Computed properties of Ti2VPd12 (I4/m)

This crystal was built from VPt4 (I4/m) by replacing Pt by Pd, then replacing 66.7% of the V by W in an ordered pattern, then replacing W by Ti.

VASP relaxed the cell in r2SCAN, with PBE PAW potentials (Ti_sv, V_sv, Pd), a 500 eV cutoff, Gaussian smearing of 0.1 eV. A copy was also relaxed with PBEsol (GPAW) and the machine-learned potential SevenNet-0.

Computing times, on virtual CPUs of a shared Intel Xeon server
Method | k-points | One run
r2SCAN (VASP) | 6×6×6 | not given
PBEsol (GPAW) | 6×6×6 | 6.8 min on 8 CPUs
SevenNet-0 | n/a | under 1 s on 1 CPU
One run is the wall time to compute the 15-atom cell from scratch, at fixed geometry with those k-points, plus any analysis of its bands, orbitals and charges, which differs between methods.

r2SCAN tends to overstate a metal's moments. The spins were started parallel, and another order may lie lower.

The crystal is tetragonal (I4/m). Its primitive cell in extended XYZ format, in Å:
15
Lattice="-6.2068 0 0 0 -6.2068 0 -3.1034 3.1034 5.7978" pbc="T T T"
Ti -3.103 -3.103 5.794
Ti -3.103 -3.103 1.936
V -6.207 0 3.865
Pd -3.716 -4.949 0.002
Pd -6.82 -1.845 1.931
Pd -3.73 1.265 3.865
Pd -5.594 -4.362 1.931
Pd -2.477 -1.265 3.865
Pd -2.49 -1.258 0.002
Pd -4.949 -2.49 0.002
Pd -1.845 0.613 1.931
Pd -4.942 -2.477 3.865
Pd -4.362 -0.613 1.931
Pd -7.472 -3.73 3.865
Pd -1.258 -3.716 0.002

Property | r2SCAN | PBEsol | SevenNet-0
Formation energy (eV/atom) | −0.412 | −0.401 | −0.456
Spin moment per atom (μB) | 0.19 | 0.12 | n/a
Volume per atom (Å³) | 14.89 | 14.49 | 15.16
Bulk modulus (GPa) | n/a | n/a | 175

It has no band gap in r2SCAN.

At 0 K, SevenNet-0 finds no imaginary vibration in a supercell of 60 atoms.